Relaxed structures: Mg3Pt12Ag

In Mg3Pt12Ag, one Mg atom in 6 (site 1 of 2) was replaced by Li, Zn or In. All runs used one cell of 32 atoms, in which the atoms and the lattice relaxed.

Mg3Pt12Ag (P4/mmm), relaxed in r2SCAN:
{"group": "P4/mmm", "cell": {"a": 3.95, "c": 15.681}, "sites": [["Ag", "1b", 0, 0, 0.5], ["Mg", "1a", 0, 0, 0], ["Mg", "2g", 0, 0, 0.2484], ["Pt", "1c", 0.5, 0.5, 0], ["Pt", "1d", 0.5, 0.5, 0.5], ["Pt", "2h", 0.5, 0.5, 0.2483], ["Pt", "4i", 0, 0.5, 0.1241], ["Pt", "4i", 0, 0.5, 0.3719]]}

Mg3Pt12Ag (P4/mmm), relaxed in PBEsol:
{"group": "P4/mmm", "cell": {"a": 3.928, "c": 15.601}, "sites": [["Ag", "1b", 0, 0, 0.5], ["Mg", "1a", 0, 0, 0], ["Mg", "2g", 0, 0, 0.2486], ["Pt", "1c", 0.5, 0.5, 0], ["Pt", "1d", 0.5, 0.5, 0.5], ["Pt", "2h", 0.5, 0.5, 0.2488], ["Pt", "4i", 0, 0.5, 0.1243], ["Pt", "4i", 0, 0.5, 0.3726]]}

Mg3Pt12Ag (P4/mmm), relaxed in HSE06:
{"group": "P4/mmm", "cell": {"a": 3.944, "c": 15.622}, "sites": [["Ag", "1b", 0, 0, 0.5], ["Mg", "1a", 0, 0, 0], ["Mg", "2g", 0, 0, 0.248], ["Pt", "1c", 0.5, 0.5, 0], ["Pt", "1d", 0.5, 0.5, 0.5], ["Pt", "2h", 0.5, 0.5, 0.2482], ["Pt", "4i", 0, 0.5, 0.1241], ["Pt", "4i", 0, 0.5, 0.3716]]}

Mg3Pt12Ag (P4/mmm), relaxed in HSE12s:
{"group": "P4/mmm", "cell": {"a": 3.939, "c": 15.592}, "sites": [["Ag", "1b", 0, 0, 0.5], ["Mg", "1a", 0, 0, 0], ["Mg", "2g", 0, 0, 0.248], ["Pt", "1c", 0.5, 0.5, 0], ["Pt", "1d", 0.5, 0.5, 0.5], ["Pt", "2h", 0.5, 0.5, 0.2481], ["Pt", "4i", 0, 0.5, 0.124], ["Pt", "4i", 0, 0.5, 0.3714]]}

Li substituting for Mg (site 1 of 2) in Mg3Pt12Ag (P4/mmm), 1 in 6, relaxed in r2SCAN:
{"group": "I4/mmm", "cell": {"a": 5.572, "c": 31.306}, "sites": [["Ag", "4e", 0, 0, 0.2499], ["Li", "2a", 0, 0, 0], ["Mg", "2b", 0, 0, 0.5], ["Mg", "4e", 0, 0, 0.1241], ["Mg", "4e", 0, 0, 0.3767], ["Pt", "4c", 0, 0.5, 0], ["Pt", "4d", 0, 0.5, 0.25], ["Pt", "8g", 0, 0.5, 0.1235], ["Pt", "16m", 0.2487, 0.2487, 0.0612], ["Pt", "16m", 0.2498, 0.2498, 0.3144]]}

Li substituting for Mg (site 1 of 2) in Mg3Pt12Ag (P4/mmm), 1 in 6, relaxed in PBEsol:
{"group": "I4/mmm", "cell": {"a": 5.542, "c": 31.134}, "sites": [["Ag", "4e", 0, 0, 0.2499], ["Li", "2a", 0, 0, 0], ["Mg", "2b", 0, 0, 0.5], ["Mg", "4e", 0, 0, 0.1241], ["Mg", "4e", 0, 0, 0.3767], ["Pt", "4c", 0, 0.5, 0], ["Pt", "4d", 0, 0.5, 0.25], ["Pt", "8g", 0, 0.5, 0.1237], ["Pt", "16m", 0.2484, 0.2484, 0.0612], ["Pt", "16m", 0.2498, 0.2498, 0.314]]}

Li substituting for Mg (site 1 of 2) in Mg3Pt12Ag (P4/mmm), 1 in 6, relaxed in r2SCAN+SOC:
{"group": "I4/mmm", "cell": {"a": 5.564, "c": 31.347}, "sites": [["Ag", "4e", 0, 0, 0.2499], ["Li", "2a", 0, 0, 0], ["Mg", "2b", 0, 0, 0.5], ["Mg", "4e", 0, 0, 0.124], ["Mg", "4e", 0, 0, 0.3768], ["Pt", "4c", 0, 0.5, 0], ["Pt", "4d", 0, 0.5, 0.25], ["Pt", "8g", 0, 0.5, 0.1235], ["Pt", "16m", 0.2485, 0.2485, 0.0612], ["Pt", "16m", 0.2498, 0.2498, 0.3144]]}

Li substituting for Mg (site 1 of 2) in Mg3Pt12Ag (P4/mmm), 1 in 6, relaxed in HSE06:
{"group": "I4/mmm", "cell": {"a": 5.562, "c": 31.212}, "sites": [["Ag", "4e", 0, 0, 0.25], ["Li", "2a", 0, 0, 0], ["Mg", "2b", 0, 0, 0.5], ["Mg", "4e", 0, 0, 0.124], ["Mg", "4e", 0, 0, 0.3766], ["Pt", "4c", 0, 0.5, 0], ["Pt", "4d", 0, 0.5, 0.25], ["Pt", "8g", 0, 0.5, 0.1234], ["Pt", "16m", 0.2489, 0.2489, 0.0612], ["Pt", "16m", 0.2499, 0.2499, 0.3145]]}

Li substituting for Mg (site 1 of 2) in Mg3Pt12Ag (P4/mmm), 1 in 6, relaxed in HSE12s:
{"group": "I4/mmm", "cell": {"a": 5.555, "c": 31.146}, "sites": [["Ag", "4e", 0, 0, 0.25], ["Li", "2a", 0, 0, 0], ["Mg", "2b", 0, 0, 0.5], ["Mg", "4e", 0, 0, 0.124], ["Mg", "4e", 0, 0, 0.3766], ["Pt", "4c", 0, 0.5, 0], ["Pt", "4d", 0, 0.5, 0.25], ["Pt", "8g", 0, 0.5, 0.1233], ["Pt", "16m", 0.249, 0.249, 0.0612], ["Pt", "16m", 0.2499, 0.2499, 0.3146]]}

Zn substituting for Mg (site 1 of 2) in Mg3Pt12Ag (P4/mmm), 1 in 6, relaxed in r2SCAN:
{"group": "I4/mmm", "cell": {"a": 5.579, "c": 31.336}, "sites": [["Ag", "4e", 0, 0, 0.2499], ["Mg", "2b", 0, 0, 0.5], ["Mg", "4e", 0, 0, 0.1244], ["Mg", "4e", 0, 0, 0.3768], ["Pt", "4c", 0, 0.5, 0], ["Pt", "4d", 0, 0.5, 0.25], ["Pt", "8g", 0, 0.5, 0.1238], ["Pt", "16m", 0.2484, 0.2484, 0.0615], ["Pt", "16m", 0.2497, 0.2497, 0.3142], ["Zn", "2a", 0, 0, 0]]}

Zn substituting for Mg (site 1 of 2) in Mg3Pt12Ag (P4/mmm), 1 in 6, relaxed in PBEsol:
{"group": "I4/mmm", "cell": {"a": 5.549, "c": 31.173}, "sites": [["Ag", "4e", 0, 0, 0.2499], ["Mg", "2b", 0, 0, 0.5], ["Mg", "4e", 0, 0, 0.1244], ["Mg", "4e", 0, 0, 0.3766], ["Pt", "4c", 0, 0.5, 0], ["Pt", "4d", 0, 0.5, 0.25], ["Pt", "8g", 0, 0.5, 0.124], ["Pt", "16m", 0.2484, 0.2484, 0.0616], ["Pt", "16m", 0.2497, 0.2497, 0.3139], ["Zn", "2a", 0, 0, 0]]}

Zn substituting for Mg (site 1 of 2) in Mg3Pt12Ag (P4/mmm), 1 in 6, relaxed in r2SCAN+SOC:
{"group": "I4/mmm", "cell": {"a": 5.57, "c": 31.391}, "sites": [["Ag", "4e", 0, 0, 0.2499], ["Mg", "2b", 0, 0, 0.5], ["Mg", "4e", 0, 0, 0.1243], ["Mg", "4e", 0, 0, 0.3768], ["Pt", "4c", 0, 0.5, 0], ["Pt", "4d", 0, 0.5, 0.25], ["Pt", "8g", 0, 0.5, 0.1238], ["Pt", "16m", 0.2484, 0.2484, 0.0615], ["Pt", "16m", 0.2496, 0.2496, 0.3142], ["Zn", "2a", 0, 0, 0]]}

Zn substituting for Mg (site 1 of 2) in Mg3Pt12Ag (P4/mmm), 1 in 6, relaxed in HSE06:
{"group": "I4/mmm", "cell": {"a": 5.572, "c": 31.216}, "sites": [["Ag", "4e", 0, 0, 0.2499], ["Mg", "2b", 0, 0, 0.5], ["Mg", "4e", 0, 0, 0.1241], ["Mg", "4e", 0, 0, 0.3768], ["Pt", "4c", 0, 0.5, 0], ["Pt", "4d", 0, 0.5, 0.25], ["Pt", "8g", 0, 0.5, 0.1238], ["Pt", "16m", 0.2487, 0.2487, 0.0616], ["Pt", "16m", 0.2498, 0.2498, 0.3143], ["Zn", "2a", 0, 0, 0]]}

Zn substituting for Mg (site 1 of 2) in Mg3Pt12Ag (P4/mmm), 1 in 6, relaxed in HSE12s:
{"group": "I4/mmm", "cell": {"a": 5.565, "c": 31.157}, "sites": [["Ag", "4e", 0, 0, 0.2499], ["Mg", "2b", 0, 0, 0.5], ["Mg", "4e", 0, 0, 0.1241], ["Mg", "4e", 0, 0, 0.3768], ["Pt", "4c", 0, 0.5, 0], ["Pt", "4d", 0, 0.5, 0.25], ["Pt", "8g", 0, 0.5, 0.1238], ["Pt", "16m", 0.2487, 0.2487, 0.0616], ["Pt", "16m", 0.2498, 0.2498, 0.3144], ["Zn", "2a", 0, 0, 0]]}

In substituting for Mg (site 1 of 2) in Mg3Pt12Ag (P4/mmm), 1 in 6, relaxed in r2SCAN:
{"group": "I4/mmm", "cell": {"a": 5.6, "c": 31.466}, "sites": [["Ag", "4e", 0, 0, 0.25], ["In", "2a", 0, 0, 0], ["Mg", "2b", 0, 0, 0.5], ["Mg", "4e", 0, 0, 0.1248], ["Mg", "4e", 0, 0, 0.3749], ["Pt", "4c", 0, 0.5, 0], ["Pt", "4d", 0, 0.5, 0.25], ["Pt", "8g", 0, 0.5, 0.125], ["Pt", "16m", 0.2482, 0.2482, 0.4367], ["Pt", "16m", 0.2499, 0.2499, 0.1863]]}

In substituting for Mg (site 1 of 2) in Mg3Pt12Ag (P4/mmm), 1 in 6, relaxed in PBEsol:
{"group": "I4/mmm", "cell": {"a": 5.57, "c": 31.297}, "sites": [["Ag", "4e", 0, 0, 0.25], ["In", "2a", 0, 0, 0], ["Mg", "2b", 0, 0, 0.5], ["Mg", "4e", 0, 0, 0.1249], ["Mg", "4e", 0, 0, 0.3748], ["Pt", "4c", 0, 0.5, 0], ["Pt", "4d", 0, 0.5, 0.25], ["Pt", "8g", 0, 0.5, 0.1252], ["Pt", "16m", 0.2483, 0.2483, 0.4366], ["Pt", "16m", 0.2499, 0.2499, 0.1867]]}

In substituting for Mg (site 1 of 2) in Mg3Pt12Ag (P4/mmm), 1 in 6, relaxed in r2SCAN+SOC:
{"group": "I4/mmm", "cell": {"a": 5.591, "c": 31.516}, "sites": [["Ag", "4e", 0, 0, 0.25], ["In", "2a", 0, 0, 0], ["Mg", "2b", 0, 0, 0.5], ["Mg", "4e", 0, 0, 0.1248], ["Mg", "4e", 0, 0, 0.375], ["Pt", "4c", 0, 0.5, 0], ["Pt", "4d", 0, 0.5, 0.25], ["Pt", "8g", 0, 0.5, 0.125], ["Pt", "16m", 0.2482, 0.2482, 0.4367], ["Pt", "16m", 0.25, 0.25, 0.3137]]}

In substituting for Mg (site 1 of 2) in Mg3Pt12Ag (P4/mmm), 1 in 6, relaxed in HSE06:
{"group": "I4/mmm", "cell": {"a": 5.592, "c": 31.357}, "sites": [["Ag", "4e", 0, 0, 0.25], ["In", "2a", 0, 0, 0], ["Mg", "2b", 0, 0, 0.5], ["Mg", "4e", 0, 0, 0.1247], ["Mg", "4e", 0, 0, 0.375], ["Pt", "4c", 0, 0.5, 0], ["Pt", "4d", 0, 0.5, 0.25], ["Pt", "8g", 0, 0.5, 0.125], ["Pt", "16m", 0.2482, 0.2482, 0.4366], ["Pt", "16m", 0.2499, 0.2499, 0.1862]]}

In substituting for Mg (site 1 of 2) in Mg3Pt12Ag (P4/mmm), 1 in 6, relaxed in HSE12s:
{"group": "I4/mmm", "cell": {"a": 5.584, "c": 31.304}, "sites": [["Ag", "4e", 0, 0, 0.25], ["In", "2a", 0, 0, 0], ["Mg", "2b", 0, 0, 0.5], ["Mg", "4e", 0, 0, 0.1247], ["Mg", "4e", 0, 0, 0.3751], ["Pt", "4c", 0, 0.5, 0], ["Pt", "4d", 0, 0.5, 0.25], ["Pt", "8g", 0, 0.5, 0.125], ["Pt", "16m", 0.2483, 0.2483, 0.4366], ["Pt", "16m", 0.2499, 0.2499, 0.1861]]}
